Computed properties of ZrTi2N3 (Immm)

The starting structure is that of TiN (Fm-3m), with 1/3 of the Ti replaced by Zr in one ordered arrangement.

The geometry is from PBE (420 eV cutoff) under symmetry constraints. Values from the machine-learned potential MACE-MPA-0 and r2SCAN follow a separate relaxation.

Computing times, on virtual CPUs of a shared Intel Xeon (Granite Rapids) server
Method | k-points | One run
PBE | 12×12×12 | 2.4 min on 1 CPU
r2SCAN | 12×12×12 | 2.6 min on 1 CPU
MACE-MPA-0 | n/a | under 1 s on 1 CPU
One run is the wall time to compute the 6-atom cell from scratch, at fixed geometry with those k-points, plus any analysis of its bands, orbitals and charges, which differs between methods.

The density of states is a broadened average over interpolated bands, and can be 20% or more from the value at the Fermi level itself.

Property | PBE | MACE-MPA-0 | r2SCAN
Formation energy (eV/atom) | −1.668 | −1.707 | −1.893
Volume per atom (Å³) | 10.51 | 10.55 | 10.42
Bulk modulus (GPa) | 258 | 248 | n/a
Density of states at E_F (states/eV per atom) | 0.43 | n/a | 0.41
Shear modulus (GPa) | 161 | 125 | n/a
Highest phonon at Γ (cm⁻¹) | 559 | 543 | n/a

It has no band gap in PBE, and the states at the Fermi level are mainly Ti d.

At 0 K, PBE finds no imaginary vibration at the zone centre.

The crystal is orthorhombic (Immm). Its primitive cell in extended XYZ format, in Å:
6
Lattice="-1.5463 2.1952 4.6439 1.5463 -2.1952 4.6439 1.5463 2.1952 -4.6439" pbc="T T T"
N 0 2.195 0
N 0 2.195 3.021
N 1.546 0 1.623
Ti 0 0 3.063
Ti 0 0 6.225
Zr 0 0 0